Relaxed structures: Sc6AlN7

Films of Sc6AlN7 were cut with (001) or (100) faces. Each has the bulk's composition, and bare surfaces. Indices refer to the conventional cell of the ordered crystal (C2/m). On the cubic axes of the simpler crystal in which Al and Sc aren't told apart, (001) is of the type {210} and (100) is of the type {310}. The in-plane lattice was held at the bulk's, and all atoms relaxed.

Sc6AlN7 (C2/m), relaxed in HSE06:
{"group": "C2/m", "cell": {"a": 9.9, "b": 4.454, "c": 7.002, "beta": 98.15}, "sites": [["Al", "2a", 0, 0, 0], ["N", "2b", 0, 0.5, 0], ["N", "4i", 0.0693, 0, 0.7247], ["N", "4i", 0.1426, 0.5, 0.4294], ["N", "4i", 0.2068, 0, 0.1383], ["Sc", "4i", 0.0712, 0.5, 0.7189], ["Sc", "4i", 0.1418, 0, 0.4267], ["Sc", "4i", 0.2132, 0.5, 0.1404]]}

Sc6AlN7 (C2/m), relaxed in PBEsol:
{"group": "C2/m", "cell": {"a": 9.863, "b": 4.435, "c": 6.976, "beta": 98.15}, "sites": [["Al", "2a", 0, 0, 0], ["N", "2b", 0, 0.5, 0], ["N", "4i", 0.0696, 0, 0.7238], ["N", "4i", 0.1425, 0.5, 0.4292], ["N", "4i", 0.2072, 0, 0.1386], ["Sc", "4i", 0.0718, 0.5, 0.7185], ["Sc", "4i", 0.1418, 0, 0.4276], ["Sc", "4i", 0.2131, 0.5, 0.1408]]}

Sc6AlN7 (C2/m), relaxed in r2SCAN+D3(BJ):
{"group": "C2/m", "cell": {"a": 9.881, "b": 4.446, "c": 6.989, "beta": 98.15}, "sites": [["Al", "2a", 0, 0, 0], ["N", "2b", 0, 0.5, 0], ["N", "4i", 0.0694, 0, 0.7251], ["N", "4i", 0.1426, 0.5, 0.4296], ["N", "4i", 0.2062, 0, 0.1381], ["Sc", "4i", 0.0716, 0.5, 0.7188], ["Sc", "4i", 0.1417, 0, 0.4271], ["Sc", "4i", 0.2131, 0.5, 0.1405]]}

The (001) surface of Sc6AlN7 (C2/m), 13.8 Å film, relaxed in HSE06:
28
Lattice="4.4541 0 0 -2.227 4.9499 0 0 0 25.8329" pbc="T T F"
Sc 0 1.83 6.623
N 2.227 1.864 6.565
Sc 2.227 0.098 7.617
N 0 0.132 7.695
N 0 2.984 8.393
Sc 2.227 3.021 8.367
Al 0 0.959 9.517
N 2.227 1.009 9.487
Sc 0 3.965 10.43
N 2.227 4.026 10.433
N 0 1.953 11.336
Sc 2.227 1.99 11.384
Sc 0 0.003 12.409
N 2.227 0.001 12.422
Sc 0 2.973 13.424
N 2.227 2.976 13.41
Sc 2.227 0.986 14.449
N 0 1.024 14.497
N 0 3.9 15.4
Sc 2.227 3.962 15.403
Al 0 2.018 16.316
N 2.227 1.968 16.346
N 2.227 4.942 17.44
Sc 0 4.906 17.466
N 0 2.845 18.138
Sc 2.227 2.879 18.216
Sc 0 1.147 19.21
N 2.227 1.112 19.268

The (001) surface of Sc6AlN7 (C2/m), 13.8 Å film, relaxed in PBEsol:
28
Lattice="4.4353 0 0 -2.2177 4.9317 0 0 0 25.8329" pbc="T T F"
Sc 0 1.825 6.638
N 2.218 1.857 6.598
Sc 2.218 0.083 7.631
N 0 0.122 7.697
N 0 2.959 8.419
Sc 2.218 3.004 8.391
Al 0 0.971 9.521
N 2.218 1.004 9.494
Sc 0 3.953 10.444
N 2.218 4.007 10.443
N 0 1.951 11.351
Sc 2.218 1.989 11.395
Sc 0 0.006 12.415
N 2.218 0.003 12.422
Sc 0 2.96 13.418
N 2.218 2.963 13.411
Sc 2.218 0.977 14.438
N 0 1.015 14.482
N 0 3.89 15.39
Sc 2.218 3.945 15.389
Al 0 1.995 16.311
N 2.218 1.962 16.339
N 0 0.007 17.414
Sc 0 4.894 17.442
N 0 2.844 18.136
Sc 2.218 2.883 18.202
Sc 0 1.14 19.195
N 2.218 1.108 19.235

The (001) surface of Sc6AlN7 (C2/m), 13.8 Å film, relaxed in r2SCAN:
28
Lattice="4.4643 0 0 -2.2322 4.9599 0 0 0 25.8329" pbc="T T F"
Sc 0 1.835 6.607
N 2.232 1.87 6.555
Sc 2.232 0.095 7.606
N 0 0.134 7.688
N 0 2.985 8.388
Sc 2.232 3.028 8.356
Al 0 0.964 9.51
N 2.232 1.012 9.478
Sc 0 3.973 10.426
N 2.232 4.039 10.428
N 0 1.956 11.329
Sc 2.232 1.997 11.382
Sc 0 0.004 12.409
N 2.232 0.002 12.422
Sc 0 2.979 13.424
N 2.232 2.981 13.411
N 0 1.027 14.504
Sc 2.232 0.986 14.451
N 0 3.903 15.405
Sc 2.232 3.97 15.407
Al 0 2.019 16.323
N 2.232 1.971 16.355
N 2.232 4.958 17.445
Sc 0 4.915 17.477
N 0 2.848 18.145
Sc 2.232 2.888 18.227
Sc 0 1.148 19.226
N 2.232 1.113 19.277

The (001) surface of Sc6AlN7 (C2/m), 13.8 Å film, relaxed in r2SCAN+D3(BJ):
28
Lattice="4.4462 0 0 -2.2231 4.9406 0 0 0 25.8329" pbc="T T F"
Sc 0 1.825 6.616
N 2.223 1.861 6.566
Sc 2.223 0.086 7.617
N 0 0.128 7.698
N 0 2.963 8.407
Sc 2.223 3.011 8.374
Al 0 0.967 9.517
N 2.223 1.007 9.486
Sc 0 3.959 10.434
N 2.223 4.024 10.434
N 0 1.95 11.337
Sc 2.223 1.991 11.388
Sc 0 0.005 12.412
N 2.223 0.003 12.424
Sc 0 2.966 13.421
N 2.223 2.968 13.409
Sc 2.223 0.98 14.445
N 0 1.021 14.496
N 0 3.888 15.399
Sc 2.223 3.953 15.398
Al 0 2.004 16.316
N 2.223 1.964 16.347
N 0 0.008 17.426
Sc 0 4.901 17.459
N 0 2.843 18.135
Sc 2.223 2.885 18.216
Sc 0 1.146 19.217
N 2.223 1.11 19.267

The (100) surface of Sc6AlN7 (C2/m), 9.8 Å film, relaxed in HSE06:
28
Lattice="4.4541 0 0 0 7.0015 0 0 0 22.0433" pbc="T T F"
Sc 0 5.314 6.42
N 2.227 5.375 6.435
N 0 3.394 7.127
Sc 2.227 3.402 7.206
N 2.227 1.276 7.907
Sc 0 1.37 7.929
Al 2.227 6.316 8.105
N 0 6.246 8.306
Sc 0 4.227 9.232
N 2.227 4.185 9.208
N 0 2.039 9.937
Sc 2.227 2.024 9.974
N 2.227 0.008 10.798
Sc 0 6.971 10.755
N 0 4.889 11.245
Sc 2.227 4.927 11.288
Sc 0 2.873 12.069
N 2.227 2.858 12.106
N 0 0.712 12.835
Sc 2.227 0.67 12.811
N 2.227 5.652 13.737
Al 0 5.583 13.938
Sc 2.227 3.527 14.115
N 0 3.621 14.136
Sc 0 1.496 14.838
N 2.227 1.503 14.917
N 0 6.524 15.608
Sc 2.227 6.585 15.623

The (100) surface of Sc6AlN7 (C2/m), 9.8 Å film, relaxed in PBEsol:
28
Lattice="4.4353 0 0 0 6.9761 0 0 0 22.0433" pbc="T T F"
Sc 0 5.403 6.546
N 2.218 5.455 6.593
N 0 3.468 7.203
Sc 2.218 3.466 7.264
Sc 0 1.433 7.935
N 2.218 1.354 7.932
Al 2.218 6.348 8.335
N 0 6.28 8.454
Sc 0 4.223 9.309
N 2.218 4.191 9.284
N 0 2.068 9.942
Sc 2.218 2.064 9.971
Sc 0 6.954 10.687
N 2.218 6.966 10.689
N 0 4.889 11.355
Sc 2.218 4.901 11.356
Sc 0 2.816 12.073
N 2.218 2.812 12.102
Sc 2.218 0.656 12.735
N 0 0.689 12.759
N 2.218 5.575 13.589
Al 0 5.507 13.708
Sc 2.218 3.447 14.108
N 0 3.525 14.111
Sc 0 1.413 14.78
N 2.218 1.411 14.841
N 0 6.4 15.45
Sc 2.218 6.452 15.497

The (100) surface of Sc6AlN7 (C2/m), 9.8 Å film, relaxed in r2SCAN:
28
Lattice="4.4643 0 0 0 7.0159 0 0 0 22.0433" pbc="T T F"
Sc 0 5.336 6.417
N 2.232 5.396 6.444
N 0 3.41 7.124
Sc 2.232 3.416 7.201
N 2.232 1.281 7.905
Sc 0 1.38 7.92
Al 2.232 6.338 8.109
N 0 6.263 8.315
Sc 0 4.237 9.234
N 2.232 4.194 9.21
N 0 2.045 9.933
Sc 2.232 2.033 9.971
Sc 0 6.986 10.747
N 2.232 0.008 10.793
N 0 4.9 11.251
Sc 2.232 4.937 11.296
Sc 0 2.875 12.073
N 2.232 2.862 12.111
N 0 0.714 12.833
Sc 2.232 0.67 12.81
N 2.232 5.66 13.728
Al 0 5.585 13.934
Sc 2.232 3.527 14.123
N 0 3.626 14.138
Sc 0 1.492 14.842
N 2.232 1.497 14.919
N 0 6.527 15.599
Sc 2.232 6.587 15.626

The (100) surface of Sc6AlN7 (C2/m), 9.8 Å film, relaxed in r2SCAN+D3(BJ):
28
Lattice="4.4462 0 0 0 6.9887 0 0 0 22.0433" pbc="T T F"
Sc 0 5.373 6.481
N 2.223 5.432 6.521
N 0 3.436 7.156
Sc 2.223 3.439 7.226
N 2.223 1.31 7.921
Sc 0 1.404 7.926
Al 2.223 6.333 8.231
N 0 6.267 8.396
N 2.223 4.199 9.243
Sc 0 4.227 9.273
N 0 2.059 9.937
Sc 2.223 2.048 9.969
Sc 0 6.96 10.709
N 2.223 6.988 10.735
N 0 4.889 11.308
Sc 2.223 4.917 11.335
Sc 0 2.84 12.074
N 2.223 2.829 12.106
N 0 0.689 12.801
Sc 2.223 0.661 12.77
N 2.223 5.61 13.647
Al 0 5.544 13.813
Sc 2.223 3.484 14.118
N 0 3.578 14.123
Sc 0 1.449 14.817
N 2.223 1.452 14.888
N 0 6.446 15.522
Sc 2.223 6.504 15.563
